Relaxed structures from a DFT study of interstitial Ru in As2Te3 (C2/m)

They can include metastable forms and reference structures, such as a clean host or a free molecule. Learned potentials proposed many of the starting structures, and made any amorphous part.

A periodic cell (As20RuTe30, charge +2), relaxed in r2SCAN+rVV10:
51
Lattice="-0.8559 0 9.9521 7.3066 -10.0542 0.0239 7.3066 10.0542 0.0239" pbc="T T T"
Te 5.446 -6.053 0.362
Te 5.442 -1.999 0.368
Te 12.663 0.048 0.386
Te 5.366 1.966 0.376
Te 5.312 6.028 0.492
As 9.956 -3.985 1.107
As 2.949 -2.082 1.37
As 9.991 0.181 1.434
As 2.694 1.838 1.426
As 10.268 4.102 1.404
Te 7.501 -8.056 2.826
Te 7.49 0.01 2.833
Te 7.563 -4.041 2.933
Te 7.561 4.278 2.865
Te 7.551 7.78 2.872
Te 3.916 -4.025 3.333
Te 11.17 -1.952 3.309
Te 3.885 3.917 3.326
Ru 5.453 6.015 3.251
Te 3.549 -0.004 3.416
Te 10.85 2 3.432
As 1.047 -0.005 4.265
As 8.349 2.013 4.289
As 8.855 6.031 4.446
As 8.801 -5.862 4.466
As 8.794 -2.209 4.457
As 12.464 -0.014 5.643
As 5.136 2.047 5.614
As 5.183 6.038 5.604
As 5.34 -6.033 5.708
As 5.362 -2.01 5.727
Te 9.852 -4.026 6.345
Te 2.878 -2.01 6.565
Te 10.171 4.014 6.585
Te 10.02 -0.017 6.674
Te 2.706 2.016 6.668
Te 6.226 4.029 7.062
Te 6.23 8.043 7.065
Te 6.227 -8.085 7.186
Te 6.349 -4.036 7.208
Te 6.241 0.044 7.189
As 3.633 -4.014 8.499
As 3.664 -0.021 8.569
As 10.95 2.046 8.591
As 10.856 -1.782 8.661
As 3.545 3.799 8.665
Te 8.275 -1.939 9.532
Te 8.28 -6.105 9.567
Te 1.052 -0.101 9.589
Te 8.346 2.115 9.611
Te 8.442 6.029 9.602

A periodic cell (As20RuTe30, charge +4), relaxed in r2SCAN+rVV10:
51
Lattice="-0.8559 0 9.9521 7.3066 -10.0542 0.0239 7.3066 10.0542 0.0239" pbc="T T T"
Te 5.276 -2.068 0.208
Te 5.274 -5.951 0.294
Te 5.348 1.872 0.271
Te 5.672 6.003 0.34
Te 12.88 0.049 0.379
As 2.754 -2.09 1.317
As 2.834 1.825 1.286
As 10.041 4.05 1.376
As 10.47 0.153 1.453
As 10.63 -4.121 1.576
Ru 9.456 -2.008 2.204
Te 7.397 -8.005 2.795
Te 7.427 3.988 2.824
Te 7.542 -3.825 2.935
Te 7.504 -0.213 2.91
Te 7.528 8.054 2.945
Te 3.639 -4.109 3.24
Te 3.614 0.151 3.222
Te 10.959 1.916 3.429
Te 3.689 4.077 3.42
Te 11.748 -1.956 3.597
As 8.465 -6.036 4.249
As 1.176 0.086 4.308
As 8.437 1.988 4.253
As 8.568 5.972 4.363
As 8.56 -1.975 4.587
As 5.221 6.19 5.54
As 5.002 -1.996 5.605
As 5.13 -6.139 5.705
As 12.507 0.015 5.716
As 5.238 2.018 5.762
Te 2.556 -2.001 6.466
Te 10.154 -3.993 6.634
Te 2.755 2.116 6.56
Te 9.954 3.887 6.586
Te 10.054 -0.049 6.688
Te 6.066 -4.019 7.076
Te 6.118 -0.116 7.19
Te 6.176 8.081 7.218
Te 6.182 -7.965 7.334
Te 6.148 3.962 7.333
As 3.483 -4.089 8.458
As 10.869 -2.03 8.464
As 3.529 -0.028 8.48
As 3.704 4.094 8.505
As 10.934 1.993 8.626
Te 8.186 -5.169 9.644
Te 8.035 -2.258 9.562
Te 0.953 -0.012 9.566
Te 8.234 5.971 9.621
Te 8.307 1.694 9.718

A periodic cell (As20RuTe30), relaxed in r2SCAN+rVV10:
51
Lattice="-0.8559 0 9.9521 7.3066 -10.0542 0.0239 7.3066 10.0542 0.0239" pbc="T T T"
Te 5.435 -6.07 0.353
Te 5.508 -2.023 0.355
Te 12.784 0.033 0.358
Te 5.393 2.017 0.373
Te 5.185 6.067 0.528
As 9.928 -3.936 1.186
As 10.215 4.023 1.344
As 2.956 -2.086 1.443
As 10.297 0.144 1.525
As 2.882 1.893 1.521
Te 7.452 4.002 2.642
Te 7.519 0.041 2.666
Te 7.618 8.112 2.688
Te 7.582 -8.019 2.856
Te 6.979 -3.997 2.902
Te 3.769 0.017 3.373
Te 10.971 2.008 3.437
Te 3.595 -4.053 3.507
Te 11.542 -2.061 3.452
Ru 9.571 -3.857 3.582
Te 3.873 3.932 3.56
As 8.435 2.041 4.192
As 8.374 6.014 4.182
As 8.002 -2.062 4.274
As 1.292 0.023 4.281
As 8.692 -6.059 4.451
As 12.35 -0.319 5.473
As 5.274 6.002 5.696
As 5.538 -6.07 5.827
As 5.367 -1.98 5.82
As 5.067 2.108 5.819
Te 10.007 -3.926 6.321
Te 2.849 -1.997 6.638
Te 10.299 3.999 6.559
Te 10.019 -0.043 6.668
Te 2.594 1.999 6.783
Te 6.209 8.024 7.156
Te 6.353 -8.123 7.273
Te 6.428 -3.988 7.297
Te 6.279 0.066 7.291
Te 6.145 4.018 7.318
As 11.02 2.012 8.453
As 3.758 -4.029 8.583
As 10.895 -1.852 8.62
As 3.56 -0.074 8.56
As 3.539 3.937 8.713
Te 8.29 -1.882 9.577
Te 8.469 6.027 9.609
Te 8.248 -6.038 9.729
Te 1.078 -0.075 9.684
Te 8.462 2.006 9.65

A periodic cell (As20RuTe30, charge -2), relaxed in r2SCAN+rVV10:
51
Lattice="-0.8559 0 9.9521 7.3066 -10.0542 0.0239 7.3066 10.0542 0.0239" pbc="T T T"
Te 5.491 -1.995 0.216
Te 5.294 -6.072 0.285
Te 5.287 2.05 0.304
Te 12.49 -0.079 0.497
Te 5.19 6.086 0.479
As 2.658 1.969 1.234
As 9.979 4.091 1.271
As 2.976 -1.997 1.456
As 9.958 -4.137 1.569
As 9.987 0.113 1.593
Ru 9.34 -2.01 2.679
Te 7.475 -8.157 2.765
Te 7.357 -4.034 2.82
Te 7.515 4.135 2.816
Te 7.788 8.04 2.84
Te 7.377 0.02 2.886
Te 3.824 -4.096 3.229
Te 3.809 0.091 3.233
Te 3.561 4.026 3.319
Te 11.826 -2.037 3.363
Te 10.939 1.997 3.35
As 8.38 -6.034 4.24
As 1.408 0.061 4.287
As 8.461 2.009 4.286
As 8.755 5.97 4.358
As 8.642 -2.01 5.005
As 12.326 -0.132 5.451
As 5.018 6.117 5.465
As 5.492 -2.001 5.737
As 5.402 -6.162 5.817
As 5.48 2.15 5.853
Te 9.818 -3.991 6.384
Te 2.929 -2 6.448
Te 9.832 -0.052 6.379
Te 2.911 2.045 6.419
Te 10.152 4.01 6.47
Te 6.117 8.025 6.96
Te 6.335 -8.129 7.271
Te 6.282 -4.037 7.287
Te 6.31 0.025 7.313
Te 6.381 4.128 7.338
As 3.553 -0.011 8.45
As 3.557 -3.972 8.459
As 10.757 2.042 8.717
As 3.479 3.976 8.676
As 10.683 -2.031 8.822
Te 8.185 -6.246 9.389
Te 8.172 2.207 9.432
Te 1.011 -0.115 9.532
Te 8.312 6.153 9.582
Te 8.121 -2.014 9.808

A periodic cell (As20RuTe30, charge -1, atomic moments summing to 0.6 μB), relaxed in r2SCAN+rVV10:
51
Lattice="-0.8559 0 9.9521 7.3066 -10.0542 0.0239 7.3066 10.0542 0.0239" pbc="T T T"
Te 5.372 2.038 0.34
Te 5.44 -6.052 0.378
Te 5.501 -2.011 0.383
Te 12.782 0.012 0.359
Te 5.158 6.054 0.512
As 9.861 -3.99 1.188
As 10.214 4 1.337
As 2.963 -2.066 1.463
As 2.872 1.933 1.503
As 10.344 0.071 1.609
Te 7.447 3.992 2.616
Te 7.525 0.047 2.668
Te 7.602 8.133 2.672
Te 7.572 -8.006 2.851
Te 6.927 -3.969 2.931
Te 11.453 -2.038 3.402
Te 3.751 0.02 3.357
Te 3.573 -4.046 3.517
Te 10.959 2.034 3.468
Te 3.869 3.963 3.522
Ru 9.52 -3.857 3.584
As 8.417 2.047 4.193
As 8.353 6.02 4.153
As 7.99 -2.054 4.303
As 1.285 0.022 4.266
As 8.697 -6.064 4.452
As 12.347 -0.252 5.483
As 5.287 5.987 5.727
As 5.126 2.089 5.809
As 5.595 -6.073 5.868
As 5.386 -1.983 5.875
Te 10.023 -3.932 6.349
Te 10.346 4.011 6.548
Te 2.866 -1.999 6.631
Te 10.021 -0.021 6.675
Te 2.648 1.963 6.714
Te 6.237 8.057 7.109
Te 6.395 -8.182 7.261
Te 6.284 0.085 7.307
Te 6.212 4.023 7.287
Te 6.473 -3.983 7.359
As 10.993 1.99 8.464
As 3.759 -4.029 8.594
As 10.893 -1.907 8.642
As 3.544 -0.056 8.552
As 3.505 3.966 8.684
Te 8.211 -6.165 9.643
Te 8.31 -1.847 9.618
Te 8.482 1.99 9.644
Te 8.477 6.041 9.603
Te 1.074 -0.061 9.678

A periodic cell (As20RuTe30, charge +1, atomic moments summing to 0.7 μB), relaxed in r2SCAN+rVV10:
51
Lattice="-0.8559 0 9.9521 7.3066 -10.0542 0.0239 7.3066 10.0542 0.0239" pbc="T T T"
Te 5.427 -6.058 0.347
Te 5.448 -2.03 0.369
Te 12.766 0.048 0.36
Te 5.38 1.999 0.371
Te 5.255 6.054 0.479
As 10.011 -3.93 1.175
As 2.918 -2.097 1.417
As 10.211 4.034 1.383
As 10.26 0.158 1.467
As 2.85 1.879 1.511
Te 7.501 0.027 2.666
Te 7.465 3.986 2.66
Te 7.541 8.063 2.697
Te 7.577 -7.989 2.862
Te 7.072 -3.993 2.857
Te 3.711 0.002 3.385
Te 10.969 1.99 3.427
Te 3.602 -4.055 3.47
Te 11.539 -2.003 3.499
Te 3.906 3.923 3.54
Ru 9.662 -3.845 3.581
As 8.446 2.016 4.196
As 8.382 6 4.192
As 8.007 -2.066 4.271
As 1.218 0.002 4.256
As 8.766 -6.058 4.48
As 12.484 -0.216 5.623
As 5.314 6.009 5.723
As 5.469 -6.055 5.792
As 5.32 -1.983 5.806
As 5.087 2.098 5.811
Te 10.045 -3.933 6.325
Te 2.81 -2.004 6.639
Te 10.241 4.005 6.553
Te 10.066 -0.042 6.653
Te 2.619 1.99 6.78
Te 6.246 8.015 7.228
Te 6.321 -8.09 7.267
Te 6.386 -3.99 7.268
Te 6.243 0.05 7.287
Te 6.182 4 7.325
As 10.976 2.039 8.474
As 3.717 -4.038 8.564
As 10.92 -1.852 8.618
As 3.539 -0.062 8.562
As 3.557 3.92 8.695
Te 8.311 -1.9 9.567
Te 8.429 2.007 9.647
Te 8.446 6.001 9.614
Te 8.279 -6.021 9.733
Te 1.05 -0.057 9.68

A periodic cell (As20RuTe30, charge +3, atomic moments summing to 0.7 μB), relaxed in r2SCAN+rVV10:
51
Lattice="-0.8559 0 9.9521 7.3066 -10.0542 0.0239 7.3066 10.0542 0.0239" pbc="T T T"
Te 5.316 -5.954 0.316
Te 5.304 -2.011 0.265
Te 12.875 0.019 0.338
Te 5.321 1.931 0.333
Te 5.571 6.009 0.329
As 2.781 1.976 1.311
As 10.087 4.066 1.338
As 2.796 -2.002 1.446
As 10.501 0.168 1.448
As 10.502 -4.19 1.451
Ru 9.42 -2.012 2.125
Te 7.396 -8.012 2.702
Te 7.431 3.993 2.754
Te 7.5 -3.81 2.875
Te 7.513 -0.212 2.889
Te 7.529 8.037 2.88
Te 3.63 -4.081 3.317
Te 3.592 0.08 3.326
Te 10.962 1.932 3.438
Te 3.615 4.094 3.421
Te 11.641 -2.015 3.552
As 8.389 -6.025 4.192
As 8.438 2.001 4.219
As 1.148 0.091 4.254
As 8.512 5.954 4.309
As 8.626 -2.01 4.547
As 5.194 -6.068 5.727
As 5.098 -2.012 5.68
As 12.51 -0.081 5.725
As 5.228 6.109 5.718
As 5.235 2.043 5.75
Te 10.065 -4.02 6.633
Te 2.628 -2.006 6.56
Te 10.039 -0.029 6.63
Te 2.734 2.11 6.56
Te 10.006 3.918 6.577
Te 6.195 -8.004 7.243
Te 6.157 -3.989 7.182
Te 6.179 -0.05 7.199
Te 6.22 3.985 7.271
Te 6.173 8.048 7.278
As 10.684 -2.017 8.425
As 3.493 -3.99 8.506
As 3.506 -0.019 8.513
As 10.964 2.046 8.604
As 3.664 3.986 8.579
Te 8.027 -2.024 9.461
Te 0.972 0.026 9.611
Te 8.272 6.016 9.647
Te 8.374 -5.823 9.686
Te 8.369 1.813 9.701

A periodic cell (As20RuTe30, charge +4), relaxed in r2SCAN+rVV10:
51
Lattice="-0.8559 0 9.9521 7.3066 -10.0542 0.0239 7.3066 10.0542 0.0239" pbc="T T T"
Te 5.34 1.931 0.199
Te 5.504 -6.054 0.331
Te 5.398 -1.98 0.28
Te 12.747 -0.112 0.459
Te 5.198 5.92 0.832
As 2.747 1.955 1.24
As 9.815 -3.833 1.394
As 10.303 4.05 1.417
As 10.237 0.155 1.457
As 2.923 -2.052 1.622
Te 7.098 -4.009 2.64
Te 7.473 0.051 2.66
Te 7.673 -7.969 2.874
Te 4.467 3.961 2.899
Te 7.676 4.066 2.855
Te 7.64 8.102 3.015
Te 3.778 -4.068 3.51
Te 3.849 0.052 3.479
Te 11.041 1.905 3.525
Te 10.544 -2.493 3.742
As 7.981 -2.024 4.21
As 8.258 -5.758 4.329
As 8.501 1.954 4.297
As 1.358 0.104 4.399
As 8.626 6.103 4.554
Ru 10.56 -4.976 4.867
As 4.867 -1.827 5.385
As 5.517 5.815 5.65
As 5.43 -6.099 5.676
As 12.638 -0.075 5.7
As 5.677 2.155 5.782
Te 3.125 2.666 6.124
Te 2.522 -2.091 6.616
Te 10.164 -0.128 6.665
Te 10.188 3.863 6.661
Te 9.381 -4.026 7.036
Te 6.253 -3.989 7.053
Te 6.093 -0.042 7.129
Te 6.366 -8.155 7.191
Te 6.141 7.896 7.22
Te 6.505 4.092 7.43
As 3.597 -4.094 8.464
As 10.84 -1.856 8.602
As 3.556 -0.122 8.63
As 11.079 2.021 8.566
As 3.546 4.016 8.63
Te 8.329 -6.21 9.486
Te 8.271 -1.888 9.689
Te 8.498 1.992 9.683
Te 8.454 6 9.742
Te 1 -0.169 9.771

A periodic cell (As20RuTe30, charge +3, atomic moments summing to 0.7 μB), relaxed in r2SCAN+rVV10:
51
Lattice="-0.8559 0 9.9521 7.3066 -10.0542 0.0239 7.3066 10.0542 0.0239" pbc="T T T"
Te 5.42 -2.024 0.252
Te 5.466 2.101 0.325
Te 5.356 6.064 0.384
Te 12.723 -0.153 0.451
Te 5.587 -6.245 0.552
As 2.839 -2.014 0.991
As 10.11 -4.027 1.394
As 10.11 -0.111 1.39
As 2.902 2.113 1.389
As 10.289 3.689 1.499
Te 7.372 -4.032 2.682
Te 7.577 -8.127 2.811
Te 7.433 0.002 2.756
Te 7.522 4.007 2.939
Te 7.601 8.074 2.981
Te 10.83 -2.018 3.429
Te 3.932 -0.052 3.418
Te 10.975 1.93 3.416
Te 3.591 4.063 3.352
Te 3.892 -4.04 3.625
As 8.393 -6.024 4.202
As 8.327 -2.052 4.217
As 1.419 -0.031 4.418
As 8.475 1.961 4.354
As 8.598 6.029 4.386
As 4.964 1.678 5.274
As 4.909 -5.775 5.452
As 5.069 -2.114 5.639
As 5.076 6.118 5.588
As 12.88 0.001 5.782
Te 9.961 -4.03 6.636
Te 2.571 -1.836 6.599
Te 10.334 0.018 6.559
Te 2.685 2.015 6.571
Te 9.886 3.988 6.745
Ru 8.355 6.125 6.806
Te 6.139 0.009 6.994
Te 6.325 4.256 6.958
Te 6.17 -4.082 7.107
Te 6.259 7.846 7.231
Te 6.328 -8.064 7.25
As 10.805 -2.113 8.548
As 3.642 0.222 8.479
As 3.727 4.143 8.546
As 11.136 1.757 8.629
As 3.876 -4.326 8.869
Te 8.31 -2.005 9.548
Te 8.429 5.933 9.501
Te 8.453 -6.063 9.567
Te 1.06 0.029 9.556
Te 8.43 1.954 9.644

A periodic cell (As20RuTe30, charge +2), relaxed in r2SCAN+rVV10:
51
Lattice="-0.8559 0 9.9521 7.3066 -10.0542 0.0239 7.3066 10.0542 0.0239" pbc="T T T"
Te 5.347 -2.008 0.257
Te 12.855 0.01 0.346
Te 5.548 6.021 0.327
Te 5.315 -5.953 0.354
Te 5.319 1.933 0.358
As 2.745 2.002 1.285
As 10.047 4.028 1.302
As 10.468 -4.185 1.433
As 10.471 0.166 1.434
As 2.864 -2.011 1.501
Ru 9.456 -2.011 2.191
Te 7.409 -8.034 2.739
Te 7.413 4.006 2.738
Te 7.513 -3.805 2.904
Te 7.513 -0.221 2.904
Te 7.596 8.043 2.881
Te 3.669 -4.088 3.347
Te 3.665 0.068 3.351
Te 10.93 1.933 3.422
Te 3.626 4.102 3.396
Te 11.763 -2.009 3.54
As 8.411 -6.016 4.193
As 8.411 1.989 4.197
As 1.227 0.102 4.277
As 8.539 5.925 4.299
As 8.679 -2.012 4.602
As 5.025 -2.014 5.639
As 12.454 -0.1 5.616
As 5.153 6.127 5.599
As 5.216 -6.056 5.756
As 5.218 2.038 5.757
Te 9.999 -4.004 6.604
Te 2.579 -2.009 6.607
Te 9.996 -0.018 6.604
Te 2.72 2.113 6.572
Te 10.022 3.923 6.597
Te 6.128 -3.958 7.165
Te 6.131 -0.066 7.159
Te 6.145 8.044 7.173
Te 6.215 -7.981 7.287
Te 6.217 3.964 7.293
As 10.594 -2.011 8.376
As 3.493 -3.987 8.505
As 3.494 -0.033 8.5
As 11.051 2.069 8.647
As 3.741 3.961 8.626
Te 8.037 -2.007 9.48
Te 0.969 0.006 9.627
Te 8.357 -5.839 9.713
Te 8.357 1.819 9.711
Te 8.273 6.029 9.652

A periodic cell (As20RuTe30, charge +1, atomic moments summing to 0.7 μB), relaxed in r2SCAN+rVV10:
51
Lattice="-0.8559 0 9.9521 7.3066 -10.0542 0.0239 7.3066 10.0542 0.0239" pbc="T T T"
Te 5.361 6.088 0.295
Te 5.282 -5.984 0.38
Te 5.501 -2.051 0.427
Te 12.557 -0.03 0.422
Te 5.341 2.084 0.404
As 2.744 2.112 1.347
As 10.036 3.928 1.331
As 9.983 0.009 1.355
As 3.12 -1.789 1.512
As 10.196 -3.948 1.556
Ru 9.367 6.193 2.374
Te 7.399 4.198 2.577
Te 7.324 0.023 2.713
Te 7.447 -7.954 2.795
Te 7.598 -4.018 2.899
Te 7.38 8.02 2.977
Te 3.72 3.958 3.348
Te 10.889 -1.914 3.426
Te 3.621 0.019 3.441
Te 10.753 2.142 3.382
Te 4.394 -4.209 3.467
As 8.24 2.154 4.11
As 1.099 0.09 4.249
As 8.426 -1.866 4.316
As 8.61 -6.052 4.372
As 8.507 6.327 4.694
As 5.011 -2.32 5.354
As 5.221 6.029 5.735
As 5.242 -6.107 5.76
As 12.69 0.067 5.868
As 5.352 1.974 5.881
Te 2.583 -2.121 6.366
Te 10.152 0.072 6.537
Te 10.026 -4.034 6.59
Te 2.817 1.91 6.635
Te 10.047 3.994 6.644
Te 6.179 -4.017 7.075
Te 6.22 4.095 7.296
Te 6.21 8.018 7.288
Te 6.332 0.031 7.378
Te 6.291 -8.083 7.461
As 3.435 -4.155 8.504
As 3.493 4.102 8.524
As 10.813 -1.968 8.578
As 10.832 1.963 8.624
As 3.812 0.094 8.726
Te 8.181 1.875 9.457
Te 8.154 6.025 9.591
Te 8.283 -5.98 9.662
Te 8.274 -2.064 9.683
Te 1.097 -0.143 9.715

A periodic cell (As20RuTe30, charge -1, atomic moments summing to 0.7 μB), relaxed in r2SCAN+rVV10:
51
Lattice="-0.8559 0 9.9521 7.3066 -10.0542 0.0239 7.3066 10.0542 0.0239" pbc="T T T"
Te 5.572 2.021 0.224
Te 5.378 -6.111 0.377
Te 12.708 0.151 0.418
Te 5.559 -2.15 0.516
Te 5.501 6.249 0.606
As 3.002 2.019 1.218
As 10.167 -3.968 1.328
As 2.904 -2.125 1.3
As 10.168 0.02 1.542
As 10.135 3.957 1.463
Te 7.262 -3.981 2.586
Te 7.402 8.164 2.642
Te 7.432 0.044 2.698
Te 7.416 4.053 2.699
Te 7.604 -8.025 3.018
Te 3.531 -3.931 3.437
Te 3.899 0.07 3.542
Te 10.821 2.072 3.506
Te 10.788 -2.011 3.567
Te 3.894 3.971 3.678
As 8.214 -2.097 4.145
As 8.291 6.173 4.135
As 8.273 2.045 4.268
As 1.399 0.074 4.452
As 8.72 -6.212 4.624
As 5.09 1.968 5.035
As 5.046 -6.001 5.659
As 5.302 -2.01 5.742
As 12.312 -0.075 5.679
As 5.276 6.002 5.731
Te 2.789 -1.965 6.6
Te 1.903 2.046 6.606
Te 10.126 -4.016 6.71
Te 9.91 -0.068 6.724
Te 9.931 4.143 6.699
Te 6.324 4.006 7.149
Te 5.936 -8.045 7.153
Te 6.208 -4.117 7.203
Te 6.343 -0.041 7.176
Te 6.23 8.15 7.19
Ru 4.368 1.947 7.367
As 3.646 -0.179 8.449
As 10.727 1.966 8.511
As 3.75 4.111 8.465
As 3.683 -4.117 8.654
As 11.066 -1.987 8.753
Te 8.515 -6.046 9.538
Te 1.167 0.121 9.519
Te 8.378 6.066 9.639
Te 8.433 -2.018 9.694
Te 8.214 1.998 9.757

A periodic cell (As40RuTe60, charge -1, atomic moments summing to 0.7 μB), relaxed in r2SCAN+rVV10:
101
Lattice="-14.6132 0 -0.0479 -6.4507 10.0542 -9.9761 -6.4507 -10.0542 -9.9761" pbc="T T T"
Te -14.791 -0.03 -19.7
As -17.337 0.023 -18.607
Te -12.635 2.053 -17.157
Te -12.639 -2 -17.101
Te -19.926 0.016 -17.115
Te -16.394 -2 -16.622
Te -23.751 0.022 -16.65
Te -16.397 1.988 -16.64
As -11.555 -4.006 -15.596
As -18.827 -1.988 -15.594
As -11.601 0.048 -15.626
As -18.842 2.024 -15.621
As -11.472 3.971 -15.498
As -15.103 -4.01 -14.369
As -22.341 -2.032 -14.355
As -15.065 -0.007 -14.351
As -15.098 4.026 -14.407
As -22.357 2.006 -14.304
Te -10.158 6.061 -13.528
Te -10.182 -6.03 -13.335
Te -17.538 -3.993 -13.346
Te -10.187 -2.003 -13.317
Te -17.508 0.009 -13.327
Te -10.189 1.964 -13.251
Te -17.524 4.007 -13.334
Te -13.98 2.016 -12.883
Te -14.006 6.01 -12.879
Te -14.027 -6.006 -12.832
Te -21.276 -4.016 -12.85
Te -14.001 -2.021 -12.848
Te -21.253 -0.049 -12.843
Te -21.261 3.961 -12.777
As -9.262 -8.103 -11.517
As -16.608 -6.026 -11.369
As -9.274 -4.033 -11.359
As -16.608 -1.989 -11.387
As -9.29 -0.029 -11.403
As -16.586 2.003 -11.388
As -9.301 3.981 -11.384
As -16.629 6.023 -11.428
As -9.285 8.052 -11.426
Te -19.227 -6.075 -10.365
Te -11.845 -8.03 -10.331
Te -11.822 -4.008 -10.284
Te -19.175 -1.946 -10.323
Te -11.81 -0.017 -10.287
Te -19.102 1.963 -10.292
Te -11.839 4.033 -10.31
Te -19.155 6.031 -10.333
Te -11.839 8.039 -10.342
Te -15.645 -8.04 -9.685
Te -8.341 -6.081 -9.687
Te -8.269 -2.024 -9.674
Te -15.579 0.015 -9.675
Te -8.336 2.063 -9.682
Te -15.645 4.035 -9.667
Te -8.331 6.048 -9.663
Te -15.652 8.057 -9.688
Te -15.694 -4.014 -9.623
As -18.345 -4.013 -8.756
As -18.193 -8.062 -8.606
As -10.847 -6.062 -8.619
As -10.878 2.032 -8.573
As -18.187 4.047 -8.621
As -10.852 6.071 -8.586
As -18.176 8.064 -8.593
As -10.809 -2.013 -8.544
As -18.07 0.001 -8.483
Te -6.714 -3.986 -7.201
Te -13.371 -1.964 -7.162
Te -6.155 0.045 -7.223
Te -13.483 -6.03 -7.14
Te -13.441 2.022 -7.094
Te -6.174 4.026 -7.118
Te -13.467 6.058 -7.117
Te -17.28 6.047 -6.678
Te -9.98 -4.039 -6.55
Te -16.902 -2.032 -6.625
Te -9.868 0.027 -6.648
Te -17.261 2.019 -6.649
Te -9.938 4.046 -6.64
Te -17.168 -6.127 -6.523
Ru -4.201 -3.872 -6.334
As -12.454 -4.007 -5.619
As -5.791 -2.112 -5.636
As -12.31 0.026 -5.6
As -5.12 1.998 -5.625
As -12.369 4.064 -5.598
As -16.109 -0.227 -4.637
As -15.781 -4.105 -4.398
As -8.659 -2.034 -4.391
As -8.655 2.026 -4.382
As -15.857 3.993 -4.351
Te -3.826 -0.063 -3.389
Te -11.1 2.033 -3.372
Te -11.116 -2.009 -3.34
Te -14.856 -2.002 -2.953
Te -7.598 0.002 -2.877
Te -14.853 2.024 -2.881
As -10.183 -0.013 -1.454
Te -12.72 0.016 -0.34

A periodic cell (As40RuTe60, charge +3, atomic moments summing to 0.7 μB), relaxed in r2SCAN+rVV10:
101
Lattice="-14.6132 0 -0.0479 -6.4507 10.0542 -9.9761 -6.4507 -10.0542 -9.9761" pbc="T T T"
Te -14.816 -0.041 -19.602
As -17.337 0.003 -18.52
Te -12.635 -2.012 -17.067
Te -19.973 0.007 -17.076
Te -12.658 1.981 -17.06
Te -16.46 -2.032 -16.598
Te -16.46 1.999 -16.566
Te -23.723 -0.067 -16.543
As -11.556 -4.035 -15.595
As -18.905 -2.016 -15.588
As -11.639 4.036 -15.561
As -11.591 -0.005 -15.509
As -18.901 2.012 -15.546
As -22.606 1.687 -14.701
As -22.479 -2.191 -14.451
As -15.246 4.143 -14.517
As -15.076 0 -14.36
As -15.043 -4.054 -14.327
Te -10.269 1.967 -13.358
Te -10.227 -6.072 -13.305
Te -17.499 -4.048 -13.324
Te -10.267 -2.083 -13.299
Te -17.514 0.009 -13.311
Te -10.361 6.051 -13.332
Ru -19.224 6.153 -13.284
Te -17.592 4.056 -13.208
Te -21.219 4.267 -13.092
Te -21.398 -0.07 -13.031
Te -21.338 -4.104 -12.892
Te -14.059 2.053 -12.931
Te -14.041 6.033 -12.947
Te -13.99 -6.052 -12.794
Te -14.025 -2.031 -12.82
As -9.271 -0.021 -11.454
As -9.277 -8.079 -11.374
As -16.595 -6.043 -11.373
As -9.31 -4.076 -11.365
As -16.626 -2.09 -11.434
As -9.242 4.053 -11.38
As -16.543 1.854 -11.343
As -16.397 5.868 -11.252
As -9.423 8.003 -11.328
Te -19.142 5.981 -10.517
Te -19.205 -2.054 -10.392
Te -19.173 1.991 -10.393
Te -11.783 4.019 -10.37
Te -11.841 -8.035 -10.29
Te -19.171 -6.073 -10.33
Te -11.852 -4.031 -10.29
Te -11.846 -0.007 -10.305
Te -11.894 8.076 -10.298
Te -8.355 -2.014 -9.667
Te -8.315 2.022 -9.727
Te -15.642 -8.033 -9.594
Te -8.347 -6.062 -9.612
Te -15.676 -4.021 -9.631
Te -15.656 -0.057 -9.642
Te -15.542 3.94 -9.593
Te -8.363 6.04 -9.632
Te -15.634 8.056 -9.612
As -18.291 7.963 -8.83
As -18.277 -0.083 -8.66
As -18.237 -7.997 -8.587
As -10.903 -6.055 -8.585
As -18.24 -4.015 -8.609
As -10.889 -1.941 -8.63
As -10.87 2.035 -8.62
As -18.154 3.81 -8.597
As -10.896 6.024 -8.54
Te -6.24 0.012 -7.171
Te -13.464 2.037 -7.187
Te -6.18 4.008 -7.155
Te -13.562 -6.066 -7.104
Te -6.257 -4.025 -7.128
Te -13.54 -1.921 -7.101
Te -13.521 6.044 -7.125
Te -17.364 -6.033 -6.659
Te -17.381 -1.986 -6.727
Te -9.925 0.034 -6.657
Te -17.327 1.984 -6.731
Te -9.989 4.043 -6.665
Te -17.271 6.003 -6.651
Te -10.008 -4.014 -6.5
As -12.549 -3.986 -5.675
As -12.441 4.012 -5.658
As -5.189 -2.01 -5.626
As -12.343 0.035 -5.59
As -5.168 1.994 -5.632
As -16.136 -3.985 -4.505
As -8.731 -2.029 -4.475
As -15.785 -0.017 -4.394
As -15.965 3.977 -4.419
As -8.591 1.993 -4.344
Te -11.165 -1.822 -3.381
Te -3.656 0.007 -3.418
Te -11.043 2.022 -3.354
Te -14.87 -2.183 -2.907
Te -7.564 -0.045 -2.895
Te -14.836 1.98 -2.865
As -10.093 0.043 -1.335
Te -12.712 0 -0.391
